Relaxed structures: Ge2ZrTiO6

In Ge2ZrTiO6, one Ge atom in 6 (site 2 of 2) was replaced by Li, Al or Ga. All runs used one cell of 30 atoms, in which the atoms and the lattice relaxed.

Ge2ZrTiO6 (R3m), relaxed in HSE06 (VASP):
{"group": "R3m", "cell": {"a": 5.634, "c": 14.413}, "sites": [["Ge", "3a", 0, 0, 0.3163], ["Ge", "3a", 0, 0, 0.8105], ["O", "9b", 0.1754, 0.3508, 0.5654], ["O", "9b", 0.1835, 0.3669, 0.0731], ["Ti", "3a", 0, 0, 0.5124], ["Zr", "3a", 0, 0, 0.013]]}

Ge2ZrTiO6 (R3m), relaxed in r2SCAN (VASP):
{"group": "R3m", "cell": {"a": 5.661, "c": 14.371}, "sites": [["Ge", "3a", 0, 0, 0.3156], ["Ge", "3a", 0, 0, 0.8105], ["O", "9b", 0.1761, 0.3522, 0.5655], ["O", "9b", 0.1839, 0.3678, 0.073], ["Ti", "3a", 0, 0, 0.5126], ["Zr", "3a", 0, 0, 0.0138]]}

Ge2ZrTiO6 (R3m), relaxed in OFR2 (VASP):
{"group": "R3m", "cell": {"a": 5.644, "c": 14.283}, "sites": [["Ge", "3a", 0, 0, 0.3141], ["Ge", "3a", 0, 0, 0.8094], ["O", "9b", 0.1759, 0.3517, 0.5659], ["O", "9b", 0.1839, 0.3678, 0.0733], ["Ti", "3a", 0, 0, 0.5126], ["Zr", "3a", 0, 0, 0.0137]]}

Li substituting for Ge (site 2 of 2) in Ge2ZrTiO6 (R3m), 1 in 6, spin-polarized, relaxed in HSE06 (VASP):
30
Lattice="2.8075 4.8627 0 2.8075 -4.8627 0 0 0 -14.5414" pbc="T T T"
Zr 0 0 -14.377
O 2.807 -3.089 -13.481
O 1.536 -0.887 -13.481
O 4.079 -0.887 -13.481
Ge 2.807 1.621 -12.428
Ti 2.807 -1.621 -11.937
O 2.807 0.078 -11.174
O 1.471 2.392 -11.174
O 4.144 2.392 -11.174
Li 0 0 -9.92
Zr 2.807 1.621 -9.479
O 1.291 0.745 -8.598
O 4.324 0.745 -8.598
O 2.807 3.372 -8.598
Ge 2.807 -1.621 -7.37
Ti 0 0 -7.399
O 2.807 -3.134 -6.347
O 1.497 -0.865 -6.347
O 4.118 -0.865 -6.347
Ge 2.807 1.621 -5.103
Zr 2.807 -1.621 -4.609
O 2.807 0.166 -3.777
O 1.547 2.348 -3.777
O 4.068 2.348 -3.777
Ge 0 0 -2.755
Ti 2.807 1.621 -2.25
O 1.33 0.768 -1.484
O 4.285 0.768 -1.484
O 2.807 3.327 -1.484
Ge 2.807 -1.621 -0.225

Li substituting for Ge (site 2 of 2) in Ge2ZrTiO6 (R3m), 1 in 6, spin-polarized, relaxed in PBEsol (Quantum ESPRESSO) (doubtful):
30
Lattice="2.8039 4.8566 0 2.8039 -4.8566 0 0 0 -14.3823" pbc="T T T"
Zr 0 0 -14.227
O 2.804 -3.085 -13.329
O 1.534 -0.886 -13.329
O 4.074 -0.886 -13.329
Ge 2.804 1.619 -12.29
Ti 2.804 -1.619 -11.806
O 2.804 0.084 -11.047
O 1.475 2.386 -11.047
O 4.133 2.386 -11.047
Li 0 0 -9.776
Zr 2.804 1.619 -9.341
O 1.288 0.743 -8.476
O 4.32 0.743 -8.476
O 2.804 3.37 -8.476
Ge 2.804 -1.619 -7.42
Ti 0 0 -7.207
O 2.804 -3.134 -6.259
O 1.492 -0.862 -6.259
O 4.116 -0.862 -6.259
Ge 2.804 1.619 -5.094
Zr 2.804 -1.619 -4.603
O 2.804 0.165 -3.744
O 1.545 2.346 -3.744
O 4.063 2.346 -3.744
Ge 0 0 -2.766
Ti 2.804 1.619 -2.242
O 1.326 0.766 -1.467
O 4.282 0.766 -1.467
O 2.804 3.325 -1.467
Ge 2.804 -1.619 -0.263

Li substituting for Ge (site 2 of 2) in Ge2ZrTiO6 (R3m), 1 in 6, spin-polarized, relaxed in r2SCAN (VASP):
30
Lattice="2.8202 4.8847 0 2.8202 -4.8847 0 0 0 -14.5123" pbc="T T T"
Zr 0 0 -14.341
O 2.82 -3.1 -13.453
O 1.546 -0.892 -13.453
O 4.095 -0.892 -13.453
Ge 2.82 1.628 -12.404
Ti 2.82 -1.628 -11.911
O 2.82 0.085 -11.154
O 1.484 2.4 -11.154
O 4.156 2.4 -11.154
Li 0 0 -9.922
Zr 2.82 1.628 -9.45
O 1.295 0.748 -8.581
O 4.346 0.748 -8.581
O 2.82 3.39 -8.581
Ge 2.82 -1.628 -7.374
Ti 0 0 -7.365
O 2.82 -3.147 -6.33
O 1.505 -0.869 -6.33
O 4.135 -0.869 -6.33
Ge 2.82 1.628 -5.097
Zr 2.82 -1.628 -4.597
O 2.82 0.17 -3.77
O 1.557 2.357 -3.77
O 4.083 2.357 -3.77
Ge 0 0 -2.751
Ti 2.82 1.628 -2.244
O 1.33 0.768 -1.48
O 4.31 0.768 -1.48
O 2.82 3.349 -1.48
Ge 2.82 -1.628 -0.229

Li substituting for Ge (site 2 of 2) in Ge2ZrTiO6 (R3m), 1 in 6, spin-polarized, relaxed in OFR2 (VASP) (doubtful):
30
Lattice="2.8089 4.8651 0 2.8089 -4.8651 0 0 0 -14.3982" pbc="T T T"
Zr 0 0 -14.24
O 2.809 -3.087 -13.348
O 1.54 -0.889 -13.348
O 4.078 -0.889 -13.348
Ge 2.809 1.622 -12.299
Ti 2.809 -1.622 -11.818
O 2.809 0.087 -11.065
O 1.48 2.389 -11.065
O 4.138 2.389 -11.065
Li 0 0 -9.79
Zr 2.809 1.622 -9.341
O 1.288 0.743 -8.488
O 4.33 0.743 -8.488
O 2.809 3.378 -8.488
Ge 2.809 -1.622 -7.416
Ti 0 0 -7.217
O 2.809 -3.139 -6.266
O 1.495 -0.863 -6.266
O 4.123 -0.863 -6.266
Ge 2.809 1.622 -5.092
Zr 2.809 -1.622 -4.602
O 2.809 0.17 -3.751
O 1.551 2.348 -3.751
O 4.066 2.348 -3.751
Ge 0 0 -2.76
Ti 2.809 1.622 -2.244
O 1.327 0.766 -1.472
O 4.291 0.766 -1.472
O 2.809 3.333 -1.472
Ge 2.809 -1.622 -0.258

Al substituting for Ge (site 2 of 2) in Ge2ZrTiO6 (R3m), 1 in 6, spin-polarized, relaxed in HSE06 (VASP):
30
Lattice="2.8148 4.8753 0 2.8148 -4.8753 0 0 0 -14.4491" pbc="T T T"
Zr 0 0 -14.261
O 2.815 -3.085 -13.407
O 1.551 -0.895 -13.407
O 4.079 -0.895 -13.407
Ge 2.815 1.625 -12.379
Ti 2.815 -1.625 -11.874
O 2.815 0.084 -11.108
O 1.48 2.396 -11.108
O 4.15 2.396 -11.108
Al 0 0 -9.686
Zr 2.815 1.625 -9.466
O 1.267 0.731 -8.598
O 4.363 0.731 -8.598
O 2.815 3.413 -8.598
Ge 2.815 -1.625 -7.558
Ti 0 0 -7.022
O 2.815 -3.166 -6.278
O 1.48 -0.855 -6.278
O 4.149 -0.855 -6.278
Ge 2.815 1.625 -5.059
Zr 2.815 -1.625 -4.625
O 2.815 0.163 -3.764
O 1.549 2.356 -3.764
O 4.081 2.356 -3.764
Ge 0 0 -2.736
Ti 2.815 1.625 -2.229
O 1.334 0.77 -1.469
O 4.296 0.77 -1.469
O 2.815 3.335 -1.469
Ge 2.815 -1.625 -0.255

Al substituting for Ge (site 2 of 2) in Ge2ZrTiO6 (R3m), 1 in 6, spin-polarized, relaxed in PBEsol (Quantum ESPRESSO):
30
Lattice="2.8151 4.8758 0 2.8151 -4.8758 0 0 0 -14.3176" pbc="T T T"
Zr 0 0 -14.13
O 2.815 -3.085 -13.277
O 1.551 -0.895 -13.277
O 4.079 -0.895 -13.277
Ge 2.815 1.625 -12.294
Ti 2.815 -1.625 -11.769
O 2.815 0.085 -10.996
O 1.481 2.395 -10.996
O 4.149 2.395 -10.996
Al 0 0 -9.629
Zr 2.815 1.625 -9.378
O 1.266 0.731 -8.512
O 4.365 0.731 -8.512
O 2.815 3.415 -8.512
Ge 2.815 -1.625 -7.512
Ti 0 0 -6.96
O 2.815 -3.163 -6.21
O 1.484 -0.857 -6.21
O 4.147 -0.857 -6.21
Ge 2.815 1.625 -5.046
Zr 2.815 -1.625 -4.581
O 2.815 0.163 -3.719
O 1.549 2.356 -3.719
O 4.082 2.356 -3.719
Ge 0 0 -2.738
Ti 2.815 1.625 -2.207
O 1.332 0.769 -1.445
O 4.298 0.769 -1.445
O 2.815 3.338 -1.445
Ge 2.815 -1.625 -0.289

Al substituting for Ge (site 2 of 2) in Ge2ZrTiO6 (R3m), 1 in 6, spin-polarized, relaxed in r2SCAN (VASP):
30
Lattice="2.8286 4.8993 0 2.8286 -4.8993 0 0 0 -14.4082" pbc="T T T"
Zr 0 0 -14.211
O 2.829 -3.095 -13.371
O 1.563 -0.902 -13.371
O 4.094 -0.902 -13.371
Ge 2.829 1.633 -12.343
Ti 2.829 -1.633 -11.841
O 2.829 0.09 -11.075
O 1.493 2.404 -11.075
O 4.165 2.404 -11.075
Al 0 0 -9.667
Zr 2.829 1.633 -9.426
O 1.268 0.732 -8.577
O 4.39 0.732 -8.577
O 2.829 3.436 -8.577
Ge 2.829 -1.633 -7.536
Ti 0 0 -7.003
O 2.829 -3.174 -6.26
O 1.494 -0.863 -6.26
O 4.163 -0.863 -6.26
Ge 2.829 1.633 -5.051
Zr 2.829 -1.633 -4.603
O 2.829 0.168 -3.753
O 1.56 2.366 -3.753
O 4.097 2.366 -3.753
Ge 0 0 -2.729
Ti 2.829 1.633 -2.22
O 1.334 0.77 -1.464
O 4.323 0.77 -1.464
O 2.829 3.359 -1.464
Ge 2.829 -1.633 -0.267

Al substituting for Ge (site 2 of 2) in Ge2ZrTiO6 (R3m), 1 in 6, spin-polarized, relaxed in OFR2 (VASP):
30
Lattice="2.8201 4.8845 0 2.8201 -4.8845 0 0 0 -14.3242" pbc="T T T"
Zr 0 0 -14.128
O 2.82 -3.085 -13.288
O 1.558 -0.9 -13.288
O 4.082 -0.9 -13.288
Ge 2.82 1.628 -12.286
Ti 2.82 -1.628 -11.771
O 2.82 0.088 -11.005
O 1.486 2.398 -11.005
O 4.154 2.398 -11.005
Al 0 0 -9.634
Zr 2.82 1.628 -9.371
O 1.265 0.73 -8.519
O 4.375 0.73 -8.519
O 2.82 3.424 -8.519
Ge 2.82 -1.628 -7.508
Ti 0 0 -6.962
O 2.82 -3.166 -6.218
O 1.488 -0.859 -6.218
O 4.152 -0.859 -6.218
Ge 2.82 1.628 -5.044
Zr 2.82 -1.628 -4.577
O 2.82 0.168 -3.726
O 1.555 2.358 -3.726
O 4.085 2.358 -3.726
Ge 0 0 -2.726
Ti 2.82 1.628 -2.207
O 1.333 0.769 -1.448
O 4.308 0.769 -1.448
O 2.82 3.346 -1.448
Ge 2.82 -1.628 -0.285

Ga substituting for Ge (site 2 of 2) in Ge2ZrTiO6 (R3m), 1 in 6, spin-polarized, relaxed in HSE06 (VASP) (doubtful: two programs disagree under PBEsol):
30
Lattice="2.8153 4.8763 0 2.8153 -4.8763 0 0 0 -14.4515" pbc="T T T"
Zr 0 0 -14.281
O 2.815 -3.09 -13.406
O 1.547 -0.893 -13.406
O 4.083 -0.893 -13.406
Ge 2.815 1.625 -12.378
Ti 2.815 -1.625 -11.879
O 2.815 0.083 -11.11
O 1.479 2.397 -11.11
O 4.152 2.397 -11.11
Ga 0 0 -9.801
Zr 2.815 1.625 -9.444
O 1.284 0.741 -8.56
O 4.347 0.741 -8.56
O 2.815 3.394 -8.56
Ge 2.815 -1.625 -7.554
Ti 0 0 -7.035
O 2.815 -3.166 -6.273
O 1.481 -0.855 -6.273
O 4.15 -0.855 -6.273
Ge 2.815 1.625 -5.064
Zr 2.815 -1.625 -4.632
O 2.815 0.164 -3.764
O 1.549 2.356 -3.764
O 4.081 2.356 -3.764
Ge 0 0 -2.747
Ti 2.815 1.625 -2.239
O 1.333 0.77 -1.473
O 4.297 0.77 -1.473
O 2.815 3.337 -1.473
Ge 2.815 -1.625 -0.251

Ga substituting for Ge (site 2 of 2) in Ge2ZrTiO6 (R3m), 1 in 6, spin-polarized, relaxed in PBEsol (Quantum ESPRESSO) (doubtful):
30
Lattice="2.8138 4.8737 0 2.8138 -4.8737 0 0 0 -14.3096" pbc="T T T"
Zr 0 0 -14.134
O 2.814 -3.086 -13.262
O 1.548 -0.894 -13.262
O 4.08 -0.894 -13.262
Ge 2.814 1.625 -12.284
Ti 2.814 -1.625 -11.758
O 2.814 0.085 -10.985
O 1.481 2.394 -10.985
O 4.147 2.394 -10.985
Ga 0 0 -9.764
Zr 2.814 1.625 -9.347
O 1.281 0.739 -8.471
O 4.347 0.739 -8.471
O 2.814 3.395 -8.471
Ge 2.814 -1.625 -7.511
Ti 0 0 -6.973
O 2.814 -3.162 -6.205
O 1.482 -0.856 -6.205
O 4.145 -0.856 -6.205
Ge 2.814 1.625 -5.049
Zr 2.814 -1.625 -4.587
O 2.814 0.162 -3.716
O 1.547 2.356 -3.716
O 4.08 2.356 -3.716
Ge 0 0 -2.744
Ti 2.814 1.625 -2.214
O 1.331 0.769 -1.442
O 4.296 0.769 -1.442
O 2.814 3.337 -1.442
Ge 2.814 -1.625 -0.284

Ga substituting for Ge (site 2 of 2) in Ge2ZrTiO6 (R3m), 1 in 6, spin-polarized, relaxed in r2SCAN (VASP) (doubtful: two programs disagree under PBEsol):
30
Lattice="2.8287 4.8995 0 2.8287 -4.8995 0 0 0 -14.4132" pbc="T T T"
Zr 0 0 -14.233
O 2.829 -3.099 -13.372
O 1.559 -0.9 -13.372
O 4.099 -0.9 -13.372
Ge 2.829 1.633 -12.345
Ti 2.829 -1.633 -11.846
O 2.829 0.09 -11.08
O 1.492 2.405 -11.08
O 4.165 2.405 -11.08
Ga 0 0 -9.787
Zr 2.829 1.633 -9.41
O 1.286 0.743 -8.538
O 4.371 0.743 -8.538
O 2.829 3.414 -8.538
Ge 2.829 -1.633 -7.536
Ti 0 0 -7.016
O 2.829 -3.174 -6.257
O 1.494 -0.863 -6.257
O 4.163 -0.863 -6.257
Ge 2.829 1.633 -5.058
Zr 2.829 -1.633 -4.612
O 2.829 0.168 -3.754
O 1.56 2.366 -3.754
O 4.097 2.366 -3.754
Ge 0 0 -2.738
Ti 2.829 1.633 -2.231
O 1.334 0.77 -1.466
O 4.323 0.77 -1.466
O 2.829 3.359 -1.466
Ge 2.829 -1.633 -0.261

Ga substituting for Ge (site 2 of 2) in Ge2ZrTiO6 (R3m), 1 in 6, spin-polarized, relaxed in OFR2 (VASP):
30
Lattice="2.8197 4.8839 0 2.8197 -4.8839 0 0 0 -14.3318" pbc="T T T"
Zr 0 0 -14.153
O 2.82 -3.09 -13.29
O 1.553 -0.897 -13.29
O 4.086 -0.897 -13.29
Ge 2.82 1.628 -12.293
Ti 2.82 -1.628 -11.777
O 2.82 0.088 -11.013
O 1.486 2.398 -11.013
O 4.153 2.398 -11.013
Ga 0 0 -9.738
Zr 2.82 1.628 -9.362
O 1.282 0.74 -8.482
O 4.357 0.74 -8.482
O 2.82 3.403 -8.482
Ge 2.82 -1.628 -7.509
Ti 0 0 -6.972
O 2.82 -3.166 -6.215
O 1.488 -0.859 -6.215
O 4.151 -0.859 -6.215
Ge 2.82 1.628 -5.054
Zr 2.82 -1.628 -4.586
O 2.82 0.168 -3.729
O 1.555 2.358 -3.729
O 4.084 2.358 -3.729
Ge 0 0 -2.738
Ti 2.82 1.628 -2.219
O 1.332 0.769 -1.454
O 4.307 0.769 -1.454
O 2.82 3.346 -1.454
Ge 2.82 -1.628 -0.279
